Computed properties of ScCuS2O8 (C2/m)

ScCuS2O8 was derived from ScAgS2O8 (C2/m) by replacing Ag by Cu.

Method
The geometry is from r2SCAN (VASP, 520 eV cutoff) under symmetry constraints. Single-point runs followed with the hybrid HSE06 (Quantum ESPRESSO). Values from PBEsol (VASP) follow a separate relaxation.

Computing times, on virtual CPUs of a shared Intel Xeon server
Method | k-points | One run
r2SCAN (VASP) | 6×6×4 | not given
PBEsol (VASP) | 6×6×4 | not given
TPSS (VASP) | 6×6×4 | not given
TASK (VASP) | 6×6×4 | not given
HSE06 (Quantum ESPRESSO) | 3×3×2 | 6.5 min on 16 CPUs
HSE06+BSE (VASP) | 5×5×3 | not given
One run is the wall time to compute the 12-atom cell from scratch, at fixed geometry with those k-points, plus any analysis of its bands, orbitals and charges, which differs between methods. The time of a method with +BSE in its name includes its semilocal bands and screening, but not the run whose gap it borrows.

The formation energy's elemental references include the S8 molecule. Optical values are for the mean permittivity over polarisations, from direct transitions, broadened by 0.1 eV or more, and lack excitons, local fields and phonons. They have a k-mesh of their own (8×8×6), which can leave them a few per cent off. For HSE06 they come from the transitions of r2SCAN, all moved by the difference between the direct gaps, which can jump by a few tenths of an eV where that gap changes its k-point or its bands. The onset of absorption is not the band gap. In tests on known crystals, it was typically 23% too low in PBEsol and 8% too low in r2SCAN, but 9% too high with the hybrid HSE06. In tests on transparent crystals, the index at 589 nm was typically 11% too high in PBEsol and 6% too high in r2SCAN, and 3 or 4% off with the hybrid HSE06.

Structure
data_ScCuS2O8
_symmetry_space_group_name_H-M 'C2/m'
_symmetry_Int_Tables_number 12
_cell_length_a 8.561
_cell_length_b 5.362
_cell_length_c 7.541
_cell_angle_alpha 90
_cell_angle_beta 102
_cell_angle_gamma 90
loop_
_atom_site_label
_atom_site_fract_x
_atom_site_fract_y
_atom_site_fract_z
O1 0.2145 0 0.4163
O2 0.2187 0 0.0951
O3 0.4175 0.2233 0.3054
S1 0.3145 0 0.279
Sc1 0 0 0.5
Cu1 0 0 0

Properties
Property | r2SCAN | HSE06 | PBEsol
Band gap (eV) | 2.38 | 4.21 | 2.38
Formation energy (eV/atom) | −1.899 | n/a | −1.816
Volume per atom (Å³) | 14.11 | n/a | 14.66
Onset of strong absorption (10 per μm), in eV | 5.46 | 7.22 | 4.91
Reflectance at 589 nm (%) | 7.3 | 5.7 | 8.5

In r2SCAN the gap is nearly direct; the valence edge is mainly Cu d; the conduction edge is mainly Sc d. The machine-learned potential MACE-MPA-0 disagrees on the volume per atom, giving 16.37 Å³. The hybrid MN12-SX in the program VASP has no result, as it failed a test of convergence. Excitons were added by the Bethe-Salpeter equation (HSE06+BSE, in VASP), on r2SCAN bands moved rigidly to the gap of HSE06. In tests, such excitons' binding energies lay 10 to 90% above those of published calculations. The ions are held still. In a polar crystal their screening weakens the real binding, at times severalfold if it is well under 1 eV. The equation's k-mesh and limited bands can put its refractive index 5% off, or 10% near the absorption edge. HSE06's gap is often 1 to 3 eV too narrow in a wide-gap crystal, and about 1 eV in a thin film, which puts the excitons too low by as much, and an index up to 15% too high. In HSE06+BSE, the lowest direct exciton's binding energy is 1.56 eV and the mean refractive index at 589 nm is 1.73. The binding energy counts from the smallest direct gap, and that exciton is dark or weak.

Stability
At 0 K, the machine-learned potential MACE-MPA-0 finds it unstable, with imaginary vibration at the zone centre (down to 40i cm⁻¹).